Crystal record: Gd2OsC4 (Ibam)

The starting structure is that of Tm2FeC4 (Ibam), with Tm replaced by Gd, and Fe replaced by Os.

Method
VASP relaxed the atoms and the lattice in PBE+U, with PBE PAW potentials (C, Gd, Os), a 520 eV cutoff, Gaussian smearing of 0.1 eV, U = 6 eV on Gd f and 6×6×6 k-points along the computed cell's own vectors. The spins are collinear and spin–orbit coupling is left out, so no moment has an orbital part. An atom's moment is the part within a sphere round it, so the atoms' moments needn't add up to the cell's. In a test, a search of spin orders like the one below ended with antiparallel spins for three in four known antiferromagnets, and with parallel ones for seven in eight ferromagnets.

Computing times, on virtual CPUs of a shared Intel Xeon server
Method | k-points | Work | Runs | Total CPU time
PBE+U (VASP) | 6×6×6 | 1 cell of 14 atoms, relaxed | 6 | 34 h
A total includes any relaxation, mostly from another method's geometry, and further runs for band edges, spin states, other properties or references, whose cells and meshes can differ.

The PBE+U formation energy is against the pure elements, each relaxed by the same method, and has no fitted corrections. In a test on known compounds, such values lay typically 0.05 eV per atom from measured enthalpies, and over 0.18 in one case of ten. It doesn't show whether the crystal is stable against other compounds.

Structure
The crystal is orthorhombic (Ibam). Its 14-atom cell in extended XYZ format, in Å:
14
Lattice="-3.9277 4.7755 2.6816 3.9277 -4.7755 2.6816 3.9277 4.7755 -2.6816" pbc="T T T"
C 2.549 4.075 0
C 1.379 0.7 2.682
C 6.477 0.7 0
C -2.549 4.075 2.682
C 1.273 3.57 0
C 2.655 1.205 2.682
C -1.273 3.57 2.682
C 5.201 1.205 0
Gd 2.801 1.453 0
Gd 1.127 3.323 2.682
Gd 2.801 -1.453 2.682
Gd 1.127 6.228 0
Os 0 0 1.341
Os 0 0 4.022

Spin moments in μB, in the same order of atoms:
PBE+U: −0.01 −0.01 −0.01 −0.01 −0.05 −0.05 −0.05 −0.05 6.87 6.87 6.87 6.87 −0.04 −0.04

Results
Property | Method and value
Net spin moment of the 14-atom cell | PBE+U gives 28.11 μB
Formation energy | PBE+U gives −0.146 eV/atom
Volume | PBE+U gives 14.37 Å³ per atom

In PBE+U the state given has parallel spins, and no gap or one of under 0.1 eV. Its spins started with sizes of 7 μB on Gd. The crystal was first relaxed from a start with parallel spins, and two other patterns of signs were then tried at that geometry. The first state is the one given. The nearest other had antiparallel spins that cancel, and lay within 1 meV per atom of Gd of it, above or below. So small a difference leaves the true order open. The relaxation kept the symmetry of the atoms and their starting spins. Any distortions of under 0.02 Å were then averaged out.